Computed properties of Ti2Ta3WC3 (P3m1)

The starting structure is that of Ta2C (P-3m1), with 1/3 of the Ta replaced by Ti and 1/6 of the Ta replaced by W in one ordered arrangement.

Method
We optimised the atoms and lattice with plane-wave r2SCAN in our DFT code, keeping the symmetry. For comparison we relaxed it with the hybrid HSE06 (our DFT code), PBEsol (our DFT code) and the machine-learned potential PET-OMat-S.

Computing times, on virtual CPUs of a shared AMD EPYC server
Method | k-points | One run
r2SCAN (our DFT code) | 12×12×2 | 38 s on 1 CPU
r2SCAN (VASP) | 12×12×2 | not given
PBEsol (our DFT code) | 12×12×2 | 32 s on 1 CPU
r2SCAN (our DFT code, second run) | 12×12×2 | 35 s on 1 CPU
mBEEF (VASP) | 12×12×2 | not given
HSE06 (our DFT code) | 11×11×2 | 69 s on 4 CPUs
PET-OMat-S | n/a | under 1 s on 1 CPU
One run is the wall time to compute the 9-atom cell from scratch, at fixed geometry with those k-points, plus any analysis of its bands, orbitals and charges, which differs between methods.

The formation energy's elemental references include diamond-cubic C. HSE06 tends to make a metal's bands too wide and its moments too large, so a GGA is often nearer to measurement. The density of states is a broadened average over interpolated bands, and can be 20% or more from the value at the Fermi level itself.

Structure
The crystal is trigonal (P3m1). Its primitive cell in POSCAR format:
Ti2Ta3WC3
1.0
3.0686 0 0
-1.5343 2.6575 0
0 0 14.6272
C Ti Ta W
3 2 3 1
Direct
0.3333 0.6667 0.9993
0.3333 0.6667 0.3352
0.3333 0.6667 0.6644
0 0 0.2528
0.6667 0.3333 0.7459
0.6667 0.3333 0.0863
0.6667 0.3333 0.4206
0 0 0.9125
0 0 0.5829

Properties
Property | r2SCAN | HSE06 | PBEsol | PET-OMat-S
Formation energy (eV/atom) | −0.652 | −0.676 | −0.598 | −0.576
Volume per atom (Å³) | 13.25 | 13.15 | 13.03 | 13.42
Bulk modulus (GPa) | n/a | n/a | n/a | 210
Density of states at E_F (states/eV per atom) | 0.59 | 0.48 | 0.65 | n/a
Highest phonon at Γ (cm⁻¹) | n/a | n/a | 671 | 636

It has no band gap in r2SCAN, and the states at the Fermi level are mainly Ti d and Ta d. It has none in HSE06 either.

Stability
At 0 K, PBEsol finds it unstable, with imaginary vibration at the zone centre (down to 43i cm⁻¹).